Relaxed structures: InGa2N3

Films of InGa2N3 with (010) faces were cut to different thicknesses. Each has the bulk's composition, and bare surfaces. Indices refer to the conventional cell of the ordered crystal (Cm). On the cubic axes of the simpler crystal in which Ga and In aren't told apart, (010) is of the type {110}. The in-plane lattice was held at the bulk's, and all atoms relaxed.

InGa2N3 (Cm), relaxed in PBE (VASP):
{"group": "Cm", "cell": {"a": 5.776, "b": 10.015, "c": 5.782, "beta": 109.38}, "sites": [["Ga", "2a", 0.0011, 0, 0.0041], ["Ga", "2a", 0.4982, 0, 0.4977], ["Ga", "4b", 0.0005, 0.1632, 0.4982], ["In", "4b", 0.499, 0.1678, 0.999], ["N", "2a", 0.359, 0, 0.1386], ["N", "2a", 0.3756, 0.5, 0.6313], ["N", "4b", 0.369, 0.1682, 0.6015], ["N", "4b", 0.3896, 0.3455, 0.1405]]}

The (010) surface of InGa2N3 (Cm), 5.0 Å film, relaxed in PBE (VASP):
12
Lattice="5.7821 0.0001 0 -1.9162 5.4485 0 0 0 16.3688" pbc="T T F"
N 0.074 2.112 6.514
N 1.895 4.679 6.514
In 5.716 0.046 6.564
Ga 1.773 2.837 6.778
N 2.988 1.978 8.184
Ga -0.897 2.681 8.184
N -0.773 4.64 8.184
Ga 1.036 5.405 8.184
Ga 1.773 2.837 9.591
In 5.716 0.046 9.805
N 0.074 2.112 9.855
N 1.895 4.679 9.855

The (010) surface of InGa2N3 (Cm), 10.0 Å film, relaxed in PBE (VASP):
24
Lattice="5.7821 0.0001 0 -1.9162 5.4485 0 0 0 21.3765" pbc="T T F"
N 0.068 2.146 6.48
In 5.682 0.089 6.567
N 1.882 4.687 6.596
Ga 1.756 2.846 6.872
Ga -0.926 2.711 8.088
N -0.812 4.664 8.128
N 2.964 2.005 8.198
Ga 0.997 5.425 8.18
N 0.075 2.105 9.7
Ga 1.938 2.706 9.856
N 1.837 4.708 9.889
In -1.888 5.41 9.862
N 2.795 1.984 11.488
In -0.93 2.686 11.514
Ga 0.98 5.43 11.521
N -0.883 4.829 11.676
N 0.147 1.94 13.248
Ga 1.955 2.701 13.197
N 2.006 4.729 13.179
Ga -1.884 5.435 13.288
Ga 2.714 0.122 14.504
N 2.84 1.963 14.78
In 4.723 2.813 14.809
N -0.891 4.87 14.896

The (010) surface of InGa2N3 (Cm), 15.0 Å film, relaxed in PBE (VASP):
36
Lattice="5.7821 0.0001 0 -1.9162 5.4485 0 0 0 26.3842" pbc="T T F"
N 0.066 2.157 6.47
In 5.678 0.1 6.558
N 1.88 4.696 6.611
Ga 1.752 2.854 6.885
Ga -0.93 2.721 8.079
N -0.814 4.673 8.115
N 2.959 2.014 8.216
Ga 0.994 5.432 8.196
N 0.071 2.114 9.686
In -1.9 5.421 9.836
Ga 1.928 2.718 9.874
N 1.828 4.72 9.91
N 2.784 1.989 11.524
In -0.946 2.696 11.491
N -0.887 4.831 11.634
Ga 0.976 5.43 11.57
N 0.117 1.941 13.192
Ga 1.93 2.701 13.192
N 1.981 4.751 13.192
Ga -1.888 5.435 13.192
N -0.887 4.831 14.75
Ga 0.976 5.43 14.815
N 2.784 1.989 14.86
In -0.946 2.696 14.894
Ga 1.928 2.718 16.51
N 1.828 4.72 16.474
In -1.9 5.421 16.549
N 0.071 2.114 16.698
N 2.959 2.014 18.168
Ga 0.994 5.432 18.188
Ga -0.93 2.721 18.305
N -0.814 4.673 18.269
Ga 1.752 2.854 19.499
In 5.678 0.1 19.827
N 1.88 4.696 19.773
N 0.066 2.157 19.914
